Relaxed structures: GaAlP2

In GaAlP2, every P atom was replaced by As or Sb. Each began in the structure of GaAlP2, and the atoms and the lattice relaxed within its symmetry.

GaAlAs2 (R3m), relaxed in PBE+D3(BJ) (SIESTA):
{"group": "R3m", "cell": {"a": 4.032, "c": 19.742}, "sites": [["Al", "3a", 0, 0, 0.4997], ["As", "3a", 0, 0, 0.1257], ["As", "3a", 0, 0, 0.6244], ["Ga", "3a", 0, 0, 0.0002]]}

GaAlAs2 (R3m), held on the lattice of GaAlP2, relaxed in PBE+D3(BJ) (SIESTA):
{"group": "R3m", "cell": {"a": 3.871, "c": 18.957}, "sites": [["Al", "3a", 0, 0, 0.4997], ["As", "3a", 0, 0, 0.1257], ["As", "3a", 0, 0, 0.6244], ["Ga", "3a", 0, 0, 0.0002]]}
